Relaxed structures: HfZrSe2Te2

Biaxial strain was applied to HfZrSe2Te2 in the (0001) plane. Positive strain is tensile. Indices refer to the conventional cell of the ordered crystal (P-3m1). The atoms and the rest of the lattice relaxed, so that the only stress is the imposed one.

HfZrSe2Te2 (P-3m1), relaxed in r2SCAN+D3(BJ) (our DFT code):
{"group": "P-3m1", "cell": {"a": 3.845, "c": 13.076}, "sites": [["Hf", "1b", 0, 0, 0.5], ["Se", "2d", "1/3", "2/3", 0.6161], ["Te", "2d", "1/3", "2/3", 0.1404], ["Zr", "1a", 0, 0, 0]]}

HfZrSe2Te2 (P-3m1), relaxed in rVV10 (our DFT code):
{"group": "P-3m1", "cell": {"a": 3.884, "c": 13.08}, "sites": [["Hf", "1b", 0, 0, 0.5], ["Se", "2d", "1/3", "2/3", 0.6186], ["Te", "2d", "1/3", "2/3", 0.1427], ["Zr", "1a", 0, 0, 0]]}

HfZrSe2Te2 (P-3m1), relaxed in vdW-DF3-opt1 (Quantum ESPRESSO):
{"group": "P-3m1", "cell": {"a": 3.802, "c": 12.905}, "sites": [["Hf", "1b", 0, 0, 0.5], ["Se", "2d", "1/3", "2/3", 0.6188], ["Te", "2d", "1/3", "2/3", 0.1436], ["Zr", "1a", 0, 0, 0]]}

HfZrSe2Te2 (P-3m1), relaxed in HSE06+D3(BJ) (our DFT code):
{"group": "P-3m1", "cell": {"a": 3.762, "c": 12.566}, "sites": [["Hf", "1b", 0, 0, 0.5], ["Se", "2d", "1/3", "2/3", 0.6231], ["Te", "2d", "1/3", "2/3", 0.1469], ["Zr", "1a", 0, 0, 0]]}

HfZrSe2Te2 (P-3m1), relaxed in optB88-vdW (CP2K):
{"group": "P-3m1", "cell": {"a": 3.873, "c": 13.223}, "sites": [["Hf", "1b", 0, 0, 0.5], ["Se", "2d", "1/3", "2/3", 0.6163], ["Te", "2d", "1/3", "2/3", 0.1405], ["Zr", "1a", 0, 0, 0]]}

HfZrSe2Te2 (P-3m1), -1% biaxial strain in the (0001) plane, relaxed in r2SCAN+D3(BJ) (our DFT code):
{"group": "P-3m1", "cell": {"a": 3.806, "c": 13.135}, "sites": [["Hf", "1b", 0, 0, 0.5], ["Se", "2d", "1/3", "2/3", 0.6169], ["Te", "2d", "1/3", "2/3", 0.141], ["Zr", "1a", 0, 0, 0]]}

HfZrSe2Te2 (P-3m1), -1% biaxial strain in the (0001) plane, relaxed in rVV10 (our DFT code):
{"group": "P-3m1", "cell": {"a": 3.845, "c": 13.156}, "sites": [["Hf", "1b", 0, 0, 0.5], ["Se", "2d", "1/3", "2/3", 0.6192], ["Te", "2d", "1/3", "2/3", 0.1433], ["Zr", "1a", 0, 0, 0]]}

HfZrSe2Te2 (P-3m1), -1% biaxial strain in the (0001) plane, relaxed in vdW-DF3-opt1 (Quantum ESPRESSO):
{"group": "P-3m1", "cell": {"a": 3.764, "c": 12.971}, "sites": [["Hf", "1b", 0, 0, 0.5], ["Se", "2d", "1/3", "2/3", 0.6196], ["Te", "2d", "1/3", "2/3", 0.1444], ["Zr", "1a", 0, 0, 0]]}

HfZrSe2Te2 (P-3m1), -1% biaxial strain in the (0001) plane, relaxed in HSE06+D3(BJ) (our DFT code):
{"group": "P-3m1", "cell": {"a": 3.725, "c": 12.613}, "sites": [["Hf", "1b", 0, 0, 0.5], ["Se", "2d", "1/3", "2/3", 0.624], ["Te", "2d", "1/3", "2/3", 0.1475], ["Zr", "1a", 0, 0, 0]]}

HfZrSe2Te2 (P-3m1), -1% biaxial strain in the (0001) plane, relaxed in optB88-vdW (CP2K):
{"group": "P-3m1", "cell": {"a": 3.834, "c": 13.301}, "sites": [["Hf", "1b", 0, 0, 0.5], ["Se", "2d", "1/3", "2/3", 0.6169], ["Te", "2d", "1/3", "2/3", 0.1411], ["Zr", "1a", 0, 0, 0]]}

HfZrSe2Te2 (P-3m1), -0.5% biaxial strain in the (0001) plane, relaxed in r2SCAN+D3(BJ) (our DFT code):
{"group": "P-3m1", "cell": {"a": 3.826, "c": 13.105}, "sites": [["Hf", "1b", 0, 0, 0.5], ["Se", "2d", "1/3", "2/3", 0.6165], ["Te", "2d", "1/3", "2/3", 0.1407], ["Zr", "1a", 0, 0, 0]]}

HfZrSe2Te2 (P-3m1), -0.5% biaxial strain in the (0001) plane, relaxed in rVV10 (our DFT code):
{"group": "P-3m1", "cell": {"a": 3.865, "c": 13.118}, "sites": [["Hf", "1b", 0, 0, 0.5], ["Se", "2d", "1/3", "2/3", 0.6189], ["Te", "2d", "1/3", "2/3", 0.143], ["Zr", "1a", 0, 0, 0]]}

HfZrSe2Te2 (P-3m1), -0.5% biaxial strain in the (0001) plane, relaxed in vdW-DF3-opt1 (Quantum ESPRESSO):
{"group": "P-3m1", "cell": {"a": 3.783, "c": 12.94}, "sites": [["Hf", "1b", 0, 0, 0.5], ["Se", "2d", "1/3", "2/3", 0.6192], ["Te", "2d", "1/3", "2/3", 0.144], ["Zr", "1a", 0, 0, 0]]}

HfZrSe2Te2 (P-3m1), -0.5% biaxial strain in the (0001) plane, relaxed in HSE06+D3(BJ) (our DFT code):
{"group": "P-3m1", "cell": {"a": 3.744, "c": 12.59}, "sites": [["Hf", "1b", 0, 0, 0.5], ["Se", "2d", "1/3", "2/3", 0.6235], ["Te", "2d", "1/3", "2/3", 0.1472], ["Zr", "1a", 0, 0, 0]]}

HfZrSe2Te2 (P-3m1), -0.5% biaxial strain in the (0001) plane, relaxed in optB88-vdW (CP2K):
{"group": "P-3m1", "cell": {"a": 3.854, "c": 13.262}, "sites": [["Hf", "1b", 0, 0, 0.5], ["Se", "2d", "1/3", "2/3", 0.6166], ["Te", "2d", "1/3", "2/3", 0.1408], ["Zr", "1a", 0, 0, 0]]}

HfZrSe2Te2 (P-3m1), +0.5% biaxial strain in the (0001) plane, relaxed in r2SCAN+D3(BJ) (our DFT code):
{"group": "P-3m1", "cell": {"a": 3.864, "c": 13.044}, "sites": [["Hf", "1b", 0, 0, 0.5], ["Se", "2d", "1/3", "2/3", 0.6157], ["Te", "2d", "1/3", "2/3", 0.1401], ["Zr", "1a", 0, 0, 0]]}

HfZrSe2Te2 (P-3m1), +0.5% biaxial strain in the (0001) plane, relaxed in rVV10 (our DFT code):
{"group": "P-3m1", "cell": {"a": 3.904, "c": 13.045}, "sites": [["Hf", "1b", 0, 0, 0.5], ["Se", "2d", "1/3", "2/3", 0.6183], ["Te", "2d", "1/3", "2/3", 0.1424], ["Zr", "1a", 0, 0, 0]]}

HfZrSe2Te2 (P-3m1), +0.5% biaxial strain in the (0001) plane, relaxed in vdW-DF3-opt1 (Quantum ESPRESSO):
{"group": "P-3m1", "cell": {"a": 3.821, "c": 12.875}, "sites": [["Hf", "1b", 0, 0, 0.5], ["Se", "2d", "1/3", "2/3", 0.6184], ["Te", "2d", "1/3", "2/3", 0.1432], ["Zr", "1a", 0, 0, 0]]}

HfZrSe2Te2 (P-3m1), +0.5% biaxial strain in the (0001) plane, relaxed in HSE06+D3(BJ) (our DFT code):
{"group": "P-3m1", "cell": {"a": 3.781, "c": 12.537}, "sites": [["Hf", "1b", 0, 0, 0.5], ["Se", "2d", "1/3", "2/3", 0.6227], ["Te", "2d", "1/3", "2/3", 0.1465], ["Zr", "1a", 0, 0, 0]]}

HfZrSe2Te2 (P-3m1), +0.5% biaxial strain in the (0001) plane, relaxed in optB88-vdW (CP2K):
{"group": "P-3m1", "cell": {"a": 3.893, "c": 13.185}, "sites": [["Hf", "1b", 0, 0, 0.5], ["Se", "2d", "1/3", "2/3", 0.616], ["Te", "2d", "1/3", "2/3", 0.1403], ["Zr", "1a", 0, 0, 0]]}

HfZrSe2Te2 (P-3m1), +1% biaxial strain in the (0001) plane, relaxed in r2SCAN+D3(BJ) (our DFT code):
{"group": "P-3m1", "cell": {"a": 3.883, "c": 13.01}, "sites": [["Hf", "1b", 0, 0, 0.5], ["Se", "2d", "1/3", "2/3", 0.6153], ["Te", "2d", "1/3", "2/3", 0.1397], ["Zr", "1a", 0, 0, 0]]}

HfZrSe2Te2 (P-3m1), +1% biaxial strain in the (0001) plane, relaxed in rVV10 (our DFT code):
{"group": "P-3m1", "cell": {"a": 3.923, "c": 13.008}, "sites": [["Hf", "1b", 0, 0, 0.5], ["Se", "2d", "1/3", "2/3", 0.6179], ["Te", "2d", "1/3", "2/3", 0.1422], ["Zr", "1a", 0, 0, 0]]}

HfZrSe2Te2 (P-3m1), +1% biaxial strain in the (0001) plane, relaxed in vdW-DF3-opt1 (Quantum ESPRESSO):
{"group": "P-3m1", "cell": {"a": 3.84, "c": 12.843}, "sites": [["Hf", "1b", 0, 0, 0.5], ["Se", "2d", "1/3", "2/3", 0.618], ["Te", "2d", "1/3", "2/3", 0.1429], ["Zr", "1a", 0, 0, 0]]}

HfZrSe2Te2 (P-3m1), +1% biaxial strain in the (0001) plane, relaxed in HSE06+D3(BJ) (our DFT code):
{"group": "P-3m1", "cell": {"a": 3.8, "c": 12.504}, "sites": [["Hf", "1b", 0, 0, 0.5], ["Se", "2d", "1/3", "2/3", 0.6224], ["Te", "2d", "1/3", "2/3", 0.1461], ["Zr", "1a", 0, 0, 0]]}

HfZrSe2Te2 (P-3m1), +1% biaxial strain in the (0001) plane, relaxed in optB88-vdW (CP2K):
{"group": "P-3m1", "cell": {"a": 3.912, "c": 13.148}, "sites": [["Hf", "1b", 0, 0, 0.5], ["Se", "2d", "1/3", "2/3", 0.6157], ["Te", "2d", "1/3", "2/3", 0.1401], ["Zr", "1a", 0, 0, 0]]}

HfZrSe2Te2 (P-3m1), +1% biaxial strain in the (0001) plane, other dimensions held, relaxed in r2SCAN+D3(BJ) (our DFT code):
{"group": "P-3m1", "cell": {"a": 3.883, "c": 13.077}, "sites": [["Hf", "1b", 0, 0, 0.5], ["Se", "2d", "1/3", "2/3", 0.6148], ["Te", "2d", "1/3", "2/3", 0.1391], ["Zr", "1a", 0, 0, 0]]}

HfZrSe2Te2 (P-3m1), +1% biaxial strain in the (0001) plane, other dimensions held, relaxed in rVV10 (our DFT code):
{"group": "P-3m1", "cell": {"a": 3.923, "c": 13.08}, "sites": [["Hf", "1b", 0, 0, 0.5], ["Se", "2d", "1/3", "2/3", 0.6174], ["Te", "2d", "1/3", "2/3", 0.1415], ["Zr", "1a", 0, 0, 0]]}

HfZrSe2Te2 (P-3m1), +1% biaxial strain in the (0001) plane, other dimensions held, relaxed in vdW-DF3-opt1 (Quantum ESPRESSO):
{"group": "P-3m1", "cell": {"a": 3.84, "c": 12.905}, "sites": [["Hf", "1b", 0, 0, 0.5], ["Se", "2d", "1/3", "2/3", 0.6175], ["Te", "2d", "1/3", "2/3", 0.1423], ["Zr", "1a", 0, 0, 0]]}

HfZrSe2Te2 (P-3m1), +1% biaxial strain in the (0001) plane, other dimensions held, relaxed in HSE06+D3(BJ) (our DFT code):
{"group": "P-3m1", "cell": {"a": 3.8, "c": 12.57}, "sites": [["Hf", "1b", 0, 0, 0.5], ["Se", "2d", "1/3", "2/3", 0.6219], ["Te", "2d", "1/3", "2/3", 0.1456], ["Zr", "1a", 0, 0, 0]]}

HfZrSe2Te2 (P-3m1), +1% biaxial strain in the (0001) plane, other dimensions held, relaxed in optB88-vdW (CP2K):
{"group": "P-3m1", "cell": {"a": 3.912, "c": 13.223}, "sites": [["Hf", "1b", 0, 0, 0.5], ["Se", "2d", "1/3", "2/3", 0.6152], ["Te", "2d", "1/3", "2/3", 0.1394], ["Zr", "1a", 0, 0, 0]]}
